Relaxed structures: Ba2Bi

Superlattices of Ba2Bi and Ba2Sb were built with (001) interfaces. Each has n planes of Bi and then n of Sb, and n was varied. Each stands free: its atoms and lattice relaxed, so the two kinds of layer share one in-plane lattice. The two pure crystals are given unstrained, in the same structure.

Ba2Bi (I4/mmm), relaxed in WC (SIESTA):
{"group": "I4/mmm", "cell": {"a": 5.17, "c": 19.087}, "sites": [["Ba", "4c", 0, 0.5, 0], ["Ba", "4e", 0, 0, 0.3204], ["Bi", "4e", 0, 0, 0.1343]]}

Ba4BiSb (I4mm), 1 + 1 superlattice, relaxed in r2SCAN (VASP):
{"group": "I4mm", "cell": {"a": 5.279, "c": 19.14}, "sites": [["Ba", "2a", 0, 0, 0.321], ["Ba", "2a", 0, 0, 0.6808], ["Ba", "4b", 0, 0.5, 0.4986], ["Bi", "2a", 0, 0, 0.1345], ["Sb", "2a", 0, 0, 0.8665]]}

Ba4BiSb (I4mm), 1 + 1 superlattice, relaxed in PBEsol (VASP):
{"group": "I4mm", "cell": {"a": 5.16, "c": 18.898}, "sites": [["Ba", "2a", 0, 0, 0.3205], ["Ba", "2a", 0, 0, 0.6815], ["Ba", "4b", 0, 0.5, 0.4984], ["Bi", "2a", 0, 0, 0.1339], ["Sb", "2a", 0, 0, 0.8671]]}

Ba4BiSb (I4mm), 1 + 1 superlattice, relaxed in WC (SIESTA):
{"group": "I4mm", "cell": {"a": 5.135, "c": 18.962}, "sites": [["Ba", "2a", 0, 0, 0.321], ["Ba", "2a", 0, 0, 0.681], ["Ba", "4b", 0, 0.5, 0.4985], ["Bi", "2a", 0, 0, 0.1344], ["Sb", "2a", 0, 0, 0.8666]]}

Ba4BiSb (P4/mmm), 2 + 2 superlattice, relaxed in PBEsol (VASP):
{"group": "P4/mmm", "cell": {"a": 5.155, "c": 18.894}, "sites": [["Ba", "2e", 0, 0.5, 0.5], ["Ba", "2f", 0, 0.5, 0], ["Ba", "2g", 0, 0, 0.3218], ["Ba", "2h", 0.5, 0.5, 0.183], ["Bi", "2g", 0, 0, 0.1348], ["Sb", "2h", 0.5, 0.5, 0.3681]]}

Ba4BiSb (P4/mmm), 2 + 2 superlattice, relaxed in WC (SIESTA):
{"group": "P4/mmm", "cell": {"a": 5.132, "c": 18.965}, "sites": [["Ba", "2e", 0, 0.5, 0.5], ["Ba", "2f", 0, 0.5, 0], ["Ba", "2g", 0, 0, 0.3223], ["Ba", "2h", 0.5, 0.5, 0.1824], ["Bi", "2g", 0, 0, 0.1353], ["Sb", "2h", 0.5, 0.5, 0.3675]]}

Ba2Sb (I4/mmm), relaxed in r2SCAN (VASP):
{"group": "I4/mmm", "cell": {"a": 5.244, "c": 19.018}, "sites": [["Ba", "4c", 0, 0.5, 0], ["Ba", "4e", 0, 0, 0.3198], ["Sb", "4e", 0, 0, 0.1338]]}

Ba2Sb (I4/mmm), relaxed in WC (SIESTA):
{"group": "I4/mmm", "cell": {"a": 5.101, "c": 18.834}, "sites": [["Ba", "4c", 0, 0.5, 0], ["Ba", "4e", 0, 0, 0.3196], ["Sb", "4e", 0, 0, 0.1336]]}
